Relaxed structures: PtCuAl2

In PtCuAl2, one Pt atom in 8 was replaced by Ni or Au. All runs used one cell of 32 atoms, in which the atoms and the lattice relaxed.

PtCuAl2 (P4mm), relaxed in r2SCAN (VASP):
{"group": "P4mm", "cell": {"a": 2.808, "c": 7.239}, "sites": [["Al", "1a", 0, 0, 0.0173], ["Al", "1b", 0.5, 0.5, 0.7323], ["Cu", "1a", 0, 0, 0.5051], ["Pt", "1b", 0.5, 0.5, 0.2453]]}

PtCuAl2 (P4mm), relaxed in PBEsol (VASP):
{"group": "P4mm", "cell": {"a": 2.803, "c": 7.233}, "sites": [["Al", "1a", 0, 0, 0.0186], ["Al", "1b", 0.5, 0.5, 0.7303], ["Cu", "1a", 0, 0, 0.5034], ["Pt", "1b", 0.5, 0.5, 0.2478]]}

Ni substituting for Pt in PtCuAl2 (P4mm), 1 in 8, relaxed in r2SCAN (VASP):
{"group": "I4mm", "cell": {"a": 7.91, "c": 14.431}, "sites": [["Al", "2a", 0, 0, 0.1329], ["Al", "2a", 0, 0, 0.6327], ["Al", "4b", 0, 0.5, 0.1344], ["Al", "8c", 0.2494, 0.2494, 0.1344], ["Al", "8d", 0, 0.246, 0.4901], ["Al", "8d", 0, 0.2512, 0.9911], ["Cu", "8d", 0, 0.2437, 0.2491], ["Cu", "8d", 0, 0.2485, 0.7477], ["Ni", "2a", 0, 0, 0.3756], ["Pt", "2a", 0, 0, 0.8786], ["Pt", "4b", 0, 0.5, 0.3763], ["Pt", "8c", 0.2452, 0.2452, 0.3772]]}

Ni substituting for Pt in PtCuAl2 (P4mm), 1 in 8, relaxed in PBEsol (VASP):
{"group": "I4mm", "cell": {"a": 7.899, "c": 14.43}, "sites": [["Al", "2a", 0, 0, 0.1337], ["Al", "2a", 0, 0, 0.6334], ["Al", "4b", 0, 0.5, 0.1359], ["Al", "8c", 0.2495, 0.2495, 0.1355], ["Al", "8d", 0, 0.2458, 0.4889], ["Al", "8d", 0, 0.2516, 0.9906], ["Cu", "8d", 0, 0.2428, 0.2501], ["Cu", "8d", 0, 0.248, 0.7485], ["Ni", "2a", 0, 0, 0.3747], ["Pt", "2a", 0, 0, 0.8779], ["Pt", "4b", 0, 0.5, 0.3749], ["Pt", "8c", 0.2461, 0.2461, 0.3761]]}

Au substituting for Pt in PtCuAl2 (P4mm), 1 in 8, relaxed in r2SCAN (VASP):
{"group": "I4mm", "cell": {"a": 7.957, "c": 14.508}, "sites": [["Al", "2a", 0, 0, 0.1367], ["Al", "2a", 0, 0, 0.6325], ["Al", "4b", 0, 0.5, 0.1325], ["Al", "8c", 0.2499, 0.2499, 0.6344], ["Al", "8d", 0, 0.249, 0.9922], ["Al", "8d", 0, 0.2511, 0.4926], ["Au", "2a", 0, 0, 0.3614], ["Cu", "8d", 0, 0.2491, 0.7475], ["Cu", "8d", 0, 0.2606, 0.2458], ["Pt", "2a", 0, 0, 0.8775], ["Pt", "4b", 0, 0.5, 0.3781], ["Pt", "8c", 0.2494, 0.2494, 0.3803]]}

Au substituting for Pt in PtCuAl2 (P4mm), 1 in 8, relaxed in PBEsol (VASP):
{"group": "I4mm", "cell": {"a": 7.93, "c": 14.543}, "sites": [["Al", "2a", 0, 0, 0.1377], ["Al", "2a", 0, 0, 0.6331], ["Al", "4b", 0, 0.5, 0.133], ["Al", "8c", 0.2498, 0.2498, 0.1355], ["Al", "8d", 0, 0.2489, 0.9915], ["Al", "8d", 0, 0.251, 0.4919], ["Au", "2a", 0, 0, 0.3613], ["Cu", "8d", 0, 0.2491, 0.7484], ["Cu", "8d", 0, 0.2609, 0.2469], ["Pt", "2a", 0, 0, 0.8763], ["Pt", "4b", 0, 0.5, 0.3772], ["Pt", "8c", 0.2495, 0.2495, 0.3785]]}
